Relaxed structures: Ta2F

One point defect at a time was put into Ta2F: Ta vacancy; F interstitial. The perfect cell has 36 atoms. Its lattice was held, and the atoms relaxed.

A neutral Ta vacancy in Ta2F (Fmmm), 36-atom cell, relaxed in r2SCAN:
{"group": "Imm2", "cell": {"a": 8.576, "b": 10.194, "c": 13.157}, "sites": [["F", "2a", 0, 0, 0.7415], ["F", "2b", 0, 0.5, 0.2492], ["F", "4c", 0.2456, 0, 0.2552], ["F", "4d", 0, 0.1697, 0.2453], ["F", "4d", 0, 0.3329, 0.7479], ["F", "8e", 0.2426, 0.1627, 0.755], ["Ta", "2a", 0, 0, 0.5944], ["Ta", "2b", 0, 0.5, 0.0899], ["Ta", "2b", 0, 0.5, 0.4058], ["Ta", "4c", 0.2446, 0.5, 0.6013], ["Ta", "4c", 0.2447, 0, 0.4171], ["Ta", "4d", 0, 0.1587, 0.0642], ["Ta", "4d", 0, 0.1726, 0.3991], ["Ta", "4d", 0, 0.3335, 0.5866], ["Ta", "4d", 0, 0.3439, 0.9012], ["Ta", "8e", 0.2461, 0.1652, 0.917], ["Ta", "8e", 0.25, 0.3322, 0.097]]}

A neutral F interstitial in Ta2F (Fmmm), 36-atom cell, relaxed in r2SCAN:
37
Lattice="-8.3616 0 -1.9077 -5.6441 5.0968 5.4598 5.6441 5.0968 -5.4598" pbc="T T T"
F -2.636 5.097 -7.342
F 1.352 5.097 -6.433
Ta -3.219 5.097 -5.301
F 3.303 5.097 -4.908
Ta 0.997 5.097 -4.339
Ta -5.819 1.672 -3.464
Ta -5.819 5.097 -3.466
Ta -5.819 8.522 -3.464
Ta -3.747 3.401 -2.974
Ta -3.747 6.793 -2.974
Ta -1.638 1.741 -2.512
Ta -1.635 5.097 -2.523
Ta -1.638 8.452 -2.512
Ta 0.463 3.4 -2.013
Ta 0.463 6.793 -2.013
F -8.318 3.439 -1.892
F -8.318 6.755 -1.892
F -6.282 1.709 -1.44
F -6.281 5.097 -1.441
F -6.282 8.485 -1.44
F -4.249 3.44 -0.964
F -4.249 6.753 -0.964
F -2.092 2.057 -0.521
F -2.096 5.097 -0.499
F -2.092 8.136 -0.521
Ta -8.809 3.407 0.129
Ta -8.809 6.787 0.129
Ta -6.735 1.664 0.553
Ta -6.744 5.097 0.593
Ta -6.735 8.53 0.553
Ta -4.682 3.406 1.07
Ta -4.682 6.787 1.07
Ta -2.563 1.878 1.544
Ta -2.554 5.097 1.504
Ta -2.563 8.315 1.544
Ta -9.356 5.097 2.521
Ta -5.228 5.097 3.463
